Relaxed structures: NiCu2Al

One point defect at a time was put into NiCu2Al: Al vacancy; Cu-on-Ni antisite; Cu vacancy (next to 3 Al and 9 Cu). The perfect cell has 36 atoms. Its lattice was held, and the atoms relaxed.

NiCu2Al (Cm), relaxed in r2SCAN:
{"group": "Cm", "cell": {"a": 4.545, "b": 2.624, "c": 8.153, "beta": 100.71}, "sites": [["Al", "2a", 0.247, 0, 0.7412], ["Cu", "2a", 0, 0, 0.0007], ["Cu", "2a", 0.2515, 0.5, 0.2543], ["Ni", "2a", 0.0014, 0.5, 0.5038]]}

NiCu2Al (Cm), relaxed in PBEsol:
{"group": "Cm", "cell": {"a": 4.536, "b": 2.619, "c": 8.127, "beta": 100.72}, "sites": [["Al", "2a", 0.2471, 0, 0.7415], ["Cu", "2a", 0.0002, 0, 0.0012], ["Cu", "2a", 0.2515, 0.5, 0.2542], ["Ni", "2a", 0.0012, 0.5, 0.5031]]}

NiCu2Al (Cm), relaxed in r2SCAN+rVV10:
{"group": "Cm", "cell": {"a": 4.527, "b": 2.614, "c": 8.132, "beta": 100.7}, "sites": [["Al", "2a", 0.2471, 0, 0.7414], ["Cu", "2a", 0.0002, 0, 0.0011], ["Cu", "2a", 0.2515, 0.5, 0.2542], ["Ni", "2a", 0.0012, 0.5, 0.5033]]}

A neutral Al vacancy in NiCu2Al (Cm), 36-atom cell, relaxed in r2SCAN:
35
Lattice="-3.9357 6.8169 0 -3.9357 -6.8169 0 1.3119 0.7574 8.011" pbc="T T T"
Cu -3.915 -2.26 0.001
Cu -1.316 -2.264 0.022
Cu -2.618 -0.007 0.022
Cu -0.011 -0.006 0.014
Cu -3.937 -3.789 2.04
Cu -5.25 -1.515 2.04
Cu -6.552 0.762 2.032
Cu -1.314 0.758 2.03
Cu -2.626 3.029 2.036
Cu -3.936 5.3 2.03
Cu -2.621 -1.513 2.055
Cu -3.942 0.765 2.051
Cu -5.245 3.02 2.051
Ni -2.626 -3.03 4.048
Ni -3.937 -0.759 4.048
Ni -1.276 -0.736 4.028
Ni -5.274 1.5 4.048
Ni -2.597 1.501 4.041
Ni 0 1.478 4.022
Ni -3.934 3.817 4.041
Ni -1.31 3.788 4.047
Ni -2.655 6.078 4.022
Al -2.656 -4.594 5.934
Al -3.936 -2.272 5.949
Al -1.285 -2.219 5.935
Al -5.307 -0.003 5.934
Al -2.565 -0.003 5.935
Al -1.279 2.221 5.934
Al -3.935 2.273 5.917
Al -2.652 4.599 5.934
Cu -3.933 0.762 8.009
Cu -5.242 3.029 8.009
Cu -2.63 3.026 8.007
Cu 0.001 3.007 8.001
Cu -1.331 5.314 8.001

A neutral Al vacancy in NiCu2Al (Cm), 36-atom cell, relaxed in PBEsol:
35
Lattice="-3.9282 6.8038 0 -3.9282 -6.8038 0 1.3094 0.756 7.9848" pbc="T T T"
Cu -3.908 -2.256 0.005
Cu -1.314 -2.257 0.024
Cu -5.235 0.004 0
Cu -2.612 -0.009 0.024
Cu -0.014 -0.008 0.016
Cu -6.542 2.269 0
Cu -3.929 -3.781 2.033
Cu -5.24 -1.512 2.033
Cu -2.616 -1.511 2.049
Cu -6.539 0.761 2.021
Cu -3.934 0.762 2.043
Cu -1.312 0.758 2.022
Cu -5.235 3.016 2.043
Cu -2.62 3.023 2.029
Cu -3.928 5.289 2.022
Ni -2.621 -3.025 4.033
Ni -3.93 -0.757 4.033
Ni -1.271 -0.734 4.008
Ni -5.262 1.498 4.029
Ni -2.593 1.499 4.024
Ni 0.001 1.474 4.002
Ni -3.926 3.809 4.024
Ni -1.309 3.78 4.031
Ni -2.651 6.068 4.002
Al -2.653 -4.59 5.917
Al -3.928 -2.268 5.932
Al -1.28 -2.211 5.918
Al -5.302 -0.003 5.917
Al -2.555 -0.003 5.918
Al -1.274 2.212 5.917
Al -3.927 2.269 5.901
Al -2.65 4.595 5.917
Cu -2.624 3.021 7.984
Cu 0 3.003 7.978
Cu -1.327 5.303 7.978

A neutral Al vacancy in NiCu2Al (Cm), 36-atom cell, relaxed in r2SCAN+rVV10:
35
Lattice="-3.9208 6.7911 0 -3.9208 -6.7911 0 1.3069 0.7546 7.9903" pbc="T T T"
Cu -3.901 -2.252 0.005
Cu -1.311 -2.253 0.023
Cu -5.226 0.004 0
Cu -2.607 -0.008 0.023
Cu -0.013 -0.007 0.014
Cu -6.53 2.263 0
Cu -3.922 -3.775 2.035
Cu -5.23 -1.509 2.035
Cu -2.611 -1.507 2.049
Cu -6.528 0.759 2.024
Cu -3.927 0.761 2.043
Cu -1.309 0.755 2.024
Cu -5.225 3.01 2.043
Cu -2.616 3.017 2.03
Cu -3.921 5.28 2.024
Ni -2.616 -3.019 4.034
Ni -3.922 -0.756 4.034
Ni -1.27 -0.733 4.015
Ni -5.252 1.495 4.033
Ni -2.589 1.496 4.027
Ni 0.001 1.472 4.01
Ni -3.919 3.801 4.027
Ni -1.305 3.774 4.034
Ni -2.646 6.056 4.01
Al -2.647 -4.578 5.92
Al -3.921 -2.264 5.935
Al -1.28 -2.21 5.922
Al -5.288 -0.003 5.92
Al -2.554 -0.003 5.922
Al -1.274 2.211 5.92
Al -3.92 2.264 5.904
Al -2.643 4.583 5.92
Cu -2.62 3.015 7.989
Cu 0.001 2.997 7.984
Cu -1.325 5.293 7.984

A neutral Cu-on-Ni antisite in NiCu2Al (Cm), 36-atom cell, relaxed in r2SCAN:
36
Lattice="-3.9357 6.8169 0 -3.9357 -6.8169 0 1.3119 0.7574 8.011" pbc="T T T"
Cu -1.311 -2.275 0.016
Cu -2.631 -0.004 0.004
Cu -6.556 2.274 0.01
Cu -3.937 2.274 0.016
Cu -1.312 2.276 0.01
Cu -2.623 4.545 0.007
Cu -3.933 6.815 0.01
Cu -3.935 -3.761 2.019
Cu -5.248 -1.515 2.037
Cu -2.626 -1.515 2.038
Cu -6.537 0.745 2.019
Cu -1.333 0.745 2.019
Cu -3.937 0.756 2.038
Cu -5.247 3.03 2.044
Cu -2.624 3.033 2.04
Cu -3.933 5.301 2.04
Cu -3.936 -5.302 3.954
Ni -2.618 -3.026 4.042
Ni -3.939 -0.759 4.032
Ni -1.31 -0.767 4.039
Ni -5.242 1.518 4.042
Ni -2.631 1.521 4.039
Ni -3.934 3.788 4.041
Ni -1.319 3.79 4.042
Ni -2.625 6.052 4.042
Al -3.936 -2.272 5.937
Al -1.311 -2.273 5.944
Al -5.248 0 5.937
Al -2.624 0 5.928
Al -3.936 2.273 5.944
Al -2.624 4.544 5.946
Al -2.616 -4.54 5.958
Al 0 -0.01 5.958
Al -1.321 2.277 5.958
Cu -2.625 -1.508 8.01
Cu -3.93 0.753 8.01

A neutral Cu-on-Ni antisite in NiCu2Al (Cm), 36-atom cell, relaxed in PBEsol:
36
Lattice="-3.9282 6.8038 0 -3.9282 -6.8038 0 1.3094 0.756 7.9848" pbc="T T T"
Cu -3.929 -2.261 0.002
Cu -1.309 -2.27 0.018
Cu -5.232 -0.004 0.002
Cu -2.627 -0.004 0.008
Cu -6.543 2.27 0.014
Cu -3.93 2.27 0.018
Cu -1.31 2.271 0.014
Cu -2.618 4.537 0.01
Cu -3.926 6.802 0.014
Cu -3.928 -3.754 2.013
Cu -5.238 -1.512 2.029
Cu -2.62 -1.512 2.031
Cu -6.525 0.743 2.013
Cu -1.331 0.744 2.013
Cu -3.929 0.755 2.031
Cu -5.237 3.024 2.036
Cu -2.619 3.027 2.032
Cu -3.926 5.29 2.032
Cu -3.929 -5.292 3.94
Ni -2.613 -3.02 4.024
Ni -3.931 -0.758 4.014
Ni -1.308 -0.766 4.021
Ni -5.231 1.515 4.024
Ni -2.626 1.518 4.021
Ni -3.927 3.781 4.022
Ni -1.317 3.783 4.023
Ni -2.62 6.04 4.023
Al -2.611 -4.532 5.941
Al -3.929 -2.268 5.92
Al -1.308 -2.268 5.927
Al -5.238 0 5.92
Al -2.619 0 5.91
Al 0 -0.009 5.94
Al -3.928 2.269 5.927
Al -1.317 2.272 5.94
Al -2.619 4.536 5.929

A neutral Cu-on-Ni antisite in NiCu2Al (Cm), 36-atom cell, relaxed in r2SCAN+rVV10:
36
Lattice="-3.9208 6.7911 0 -3.9208 -6.7911 0 1.3069 0.7546 7.9903" pbc="T T T"
Cu -3.922 -2.257 0.002
Cu -1.306 -2.266 0.018
Cu -5.223 -0.004 0.002
Cu -2.621 -0.004 0.007
Cu -6.531 2.266 0.013
Cu -3.922 2.265 0.018
Cu -1.307 2.267 0.013
Cu -2.613 4.528 0.01
Cu -3.918 6.789 0.013
Cu -3.921 -3.748 2.014
Cu -5.228 -1.509 2.031
Cu -2.616 -1.509 2.032
Cu -6.513 0.742 2.014
Cu -1.328 0.743 2.014
Cu -3.922 0.753 2.032
Cu -5.227 3.019 2.038
Cu -2.614 3.021 2.033
Cu -3.919 5.28 2.033
Cu -3.921 -5.282 3.943
Ni -2.609 -3.014 4.028
Ni -3.924 -0.756 4.018
Ni -1.305 -0.764 4.024
Ni -5.222 1.512 4.028
Ni -2.621 1.515 4.024
Ni -3.919 3.774 4.026
Ni -1.314 3.776 4.027
Ni -2.614 6.029 4.027
Al -2.606 -4.523 5.944
Al -3.921 -2.264 5.924
Al -1.306 -2.264 5.93
Al -5.228 0 5.924
Al -2.614 0 5.914
Al 0 -0.01 5.943
Al -3.921 2.265 5.93
Al -1.315 2.268 5.943
Al -2.614 4.527 5.932

A neutral Cu vacancy (next to 3 Al and 9 Cu) in NiCu2Al (Cm), 36-atom cell, relaxed in r2SCAN:
35
Lattice="-3.9357 6.8169 0 -3.9357 -6.8169 0 1.3119 0.7574 8.011" pbc="T T T"
Cu -5.239 -4.554 0.008
Cu -2.629 -4.551 0.003
Cu -6.564 -2.26 0.008
Cu -3.934 -2.271 0.007
Cu -1.306 -2.26 0.004
Cu -5.256 -0.001 0.003
Cu -2.611 -0.001 0.004
Cu -3.934 2.273 0.016
Cu -3.938 -3.796 2.034
Cu -5.256 -1.513 2.034
Cu -2.616 -1.51 2.031
Cu -6.575 0.748 2.01
Cu -1.304 0.749 2.018
Cu -3.935 0.753 2.035
Cu -5.251 3.033 2.035
Cu -2.62 3.032 2.041
Cu -3.939 5.313 2.018
Ni -2.629 -3.033 4.037
Ni -3.941 -0.76 4.037
Ni -1.305 -0.754 4.027
Ni -5.25 1.514 4.028
Ni -2.624 1.515 4.045
Ni 0.001 1.511 4.024
Ni -3.936 3.787 4.045
Ni -2.627 6.062 4.024
Ni -1.306 3.79 4.052
Al -3.934 -2.271 5.945
Al -1.313 -2.27 5.932
Al -2.623 -0.002 5.932
Al 0.001 0 5.948
Al -3.943 2.268 5.947
Al -2.624 -4.546 5.951
Al -5.249 0 5.951
Al -1.303 2.268 5.953
Al -2.623 4.554 5.953

A neutral Cu vacancy (next to 3 Al and 9 Cu) in NiCu2Al (Cm), 36-atom cell, relaxed in PBEsol:
35
Lattice="-3.9282 6.8038 0 -3.9282 -6.8038 0 1.3094 0.756 7.9848" pbc="T T T"
Cu -2.623 -4.542 0.006
Cu -3.926 -2.267 0.01
Cu -1.304 -2.257 0.008
Cu -5.245 -0.001 0.006
Cu -2.607 -0.001 0.008
Cu -3.927 2.269 0.017
Cu -1.301 2.258 0.011
Cu -2.623 4.547 0.011
Cu -3.931 -3.788 2.027
Cu -5.246 -1.51 2.027
Cu -2.612 -1.508 2.026
Cu -6.565 0.745 2
Cu -1.298 0.746 2.008
Cu -3.928 0.752 2.028
Cu -5.241 3.027 2.028
Cu -2.615 3.026 2.033
Cu -3.931 5.306 2.008
Ni -2.624 -3.03 4.02
Ni -3.936 -0.757 4.02
Ni -1.301 -0.751 4.01
Ni -5.242 1.509 4.01
Ni -2.617 1.511 4.025
Ni 0.001 1.507 4.007
Ni -3.928 3.782 4.025
Ni -1.304 3.783 4.033
Ni -2.622 6.051 4.007
Al -2.619 -4.539 5.94
Al -3.926 -2.267 5.927
Al -1.31 -2.266 5.915
Al -5.24 0.002 5.94
Al -2.617 -0.002 5.915
Al 0.003 0.002 5.938
Al -3.935 2.264 5.926
Al -1.301 2.264 5.934
Al -2.618 4.545 5.934

A neutral Cu vacancy (next to 3 Al and 9 Cu) in NiCu2Al (Cm), 36-atom cell, relaxed in r2SCAN+rVV10:
35
Lattice="-3.9208 6.7911 0 -3.9208 -6.7911 0 1.3069 0.7546 7.9903" pbc="T T T"
Cu -2.619 -4.535 0.006
Cu -3.919 -2.263 0.011
Cu -1.301 -2.251 0.007
Cu -5.237 -0.001 0.006
Cu -2.6 -0.001 0.007
Cu -3.919 2.264 0.018
Cu -1.298 2.253 0.011
Cu -2.619 4.54 0.011
Cu -3.923 -3.781 2.029
Cu -5.236 -1.507 2.029
Cu -2.607 -1.505 2.027
Cu -6.552 0.744 2.001
Cu -1.296 0.745 2.009
Cu -3.92 0.75 2.029
Cu -5.231 3.021 2.029
Cu -2.61 3.02 2.034
Cu -3.924 5.296 2.009
Ni -2.619 -3.022 4.024
Ni -3.927 -0.757 4.024
Ni -1.3 -0.75 4.014
Ni -5.231 1.507 4.013
Ni -2.613 1.508 4.03
Ni 0.001 1.505 4.01
Ni -3.921 3.774 4.03
Ni -1.302 3.776 4.037
Ni -2.617 6.039 4.01
Al -2.614 -4.53 5.94
Al -3.919 -2.263 5.931
Al -1.308 -2.262 5.919
Al -5.23 0.001 5.94
Al -2.613 -0.002 5.919
Al 0.002 0.001 5.937
Al -3.928 2.26 5.931
Al -1.299 2.259 5.938
Al -2.614 4.536 5.938
